Relaxed structures: Mg3HgS2Se2

One point defect at a time was put into Mg3HgS2Se2: S-on-Se antisite (next to 2 Hg and 2 Mg); Se-on-Hg antisite. The perfect cell has 32 atoms. Its lattice was held, and the atoms relaxed.

A neutral S-on-Se antisite (next to 2 Hg and 2 Mg) in Mg3HgS2Se2 (Pmm2), 32-atom cell, relaxed in PBE (VASP):
{"group": "Fmm2", "cell": {"a": 16.735, "b": 16.76, "c": 11.778}, "sites": [["Hg", "8c", 0, 0.1221, 0.1275], ["Hg", "8c", 0, 0.1254, 0.6322], ["Mg", "8d", 0.1228, 0, 0.8732], ["Mg", "8d", 0.1287, 0, 0.3678], ["Mg", "16e", 0.128, 0.2497, 0.3672], ["Mg", "16e", 0.2494, 0.1245, 0.631], ["S", "4a", 0, 0, 0.99], ["S", "16e", 0.1296, 0.1245, 0.2533], ["S", "16e", 0.1297, 0.1241, 0.7564], ["Se", "4a", 0, 0, 0.4897], ["Se", "8b", 0.25, 0.25, 0.0026], ["Se", "8c", 0, 0.2493, 0.9896], ["Se", "8d", 0.2487, 0, 0.0018]]}

A neutral Se-on-Hg antisite in Mg3HgS2Se2 (Pmm2), 32-atom cell, relaxed in PBE (VASP):
32
Lattice="0 8.3674 -5.8892 0 -8.3674 -5.8892 -8.3798 0 -5.8892" pbc="T T T"
Se -6.462 0.005 -13.429
Hg -4.413 0.005 -11.857
Mg -8.353 -4.23 -11.785
Mg -8.353 4.24 -11.785
Mg -4.167 -4.128 -11.699
Hg -0.066 0.005 -11.664
Mg -4.167 4.138 -11.699
S -8.342 -6.174 -10.256
S -4.167 -6.164 -10.295
S -8.342 6.184 -10.256
S -4.167 6.174 -10.295
S -4.121 -2.118 -10.238
S -4.121 2.128 -10.238
Mg -6.225 -6.275 -8.928
Mg -2.024 -2.159 -8.904
Mg -6.207 -2.149 -8.929
Mg -6.207 2.159 -8.929
Mg -2.024 2.169 -8.904
Mg -6.225 6.285 -8.928
Se -6.351 0.005 -7.519
Se -6.241 -4.196 -7.359
Se -6.241 4.206 -7.359
Se -2.092 -4.199 -7.344
Se -2.045 0.005 -7.32
Se -2.092 4.209 -7.344
Hg -4.339 0.005 -5.788
Se -0.588 0.005 -5.246
S -0.006 -2.283 -4.322
S -0.006 2.292 -4.322
Mg -2.114 -2.093 -3.032
Mg -2.114 2.103 -3.032
Se -2.131 0.005 -1.551
